Relaxed structures: MoAu3Ni

In MoAu3Ni, every Mo atom was replaced by Nb, Ta or W. Each began in the structure of MoAu3Ni, and the atoms and the lattice relaxed within its symmetry.

NbAu3Ni (C2/c), relaxed in PBEsol (VASP):
{"group": "C2/c", "cell": {"a": 4.851, "b": 13.834, "c": 4.849, "beta": 105.1}, "sites": [["Au", "4e", 0, 0.0516, 0.25], ["Au", "4e", 0, 0.2496, 0.25], ["Au", "4e", 0, 0.4476, 0.25], ["Nb", "4e", 0, 0.1554, 0.75], ["Ni", "4e", 0, 0.3444, 0.75]]}

TaAu3Ni (C2/c), unstable to distortion according to a learned potential, relaxed in PBEsol (VASP):
{"group": "C2/c", "cell": {"a": 4.849, "b": 13.838, "c": 4.846, "beta": 105.4}, "sites": [["Au", "4e", 0, 0.0514, 0.25], ["Au", "4e", 0, 0.2491, 0.25], ["Au", "4e", 0, 0.4468, 0.25], ["Ni", "4e", 0, 0.3438, 0.75], ["Ta", "4e", 0, 0.1552, 0.75]]}

WAu3Ni (C2/c), unstable to distortion according to a learned potential, relaxed in PBEsol (VASP):
{"group": "C2/c", "cell": {"a": 4.822, "b": 13.75, "c": 4.823, "beta": 105.95}, "sites": [["Au", "4e", 0, 0.0512, 0.75], ["Au", "4e", 0, 0.2488, 0.75], ["Au", "4e", 0, 0.4462, 0.75], ["Ni", "4e", 0, 0.3396, 0.25], ["W", "4e", 0, 0.1555, 0.25]]}
